Relaxed structures: Ho2SbO2

Films of Ho2SbO2 with (100) faces were cut to different thicknesses. Each has the bulk's composition, and bare surfaces. The in-plane lattice was held at the bulk's, and all atoms relaxed.

Ho2SbO2 (I4/mmm), spin-polarized, relaxed in r2SCAN:
{"group": "I4/mmm", "cell": {"a": 3.829, "c": 13.481}, "sites": [["Ho", "4e", 0, 0, 0.3319], ["O", "4d", 0, 0.5, 0.25], ["Sb", "2a", 0, 0, 0]]}

The (100) surface of Ho2SbO2 (I4/mmm), 3.8 Å film, spin-polarized, relaxed in PBEsol:
10
Lattice="13.2504 0 0 0 3.7899 0 0 0 14.895" pbc="T T F"
Sb 6.625 1.895 5.805
O 2.65 0 6.652
O 10.601 0 6.652
Ho 4.625 0 7.415
Ho 8.626 0 7.415
Ho 2.001 1.895 7.48
Ho 11.25 1.895 7.48
O 3.975 1.895 8.243
O 9.275 1.895 8.243
Sb 0 0 9.09
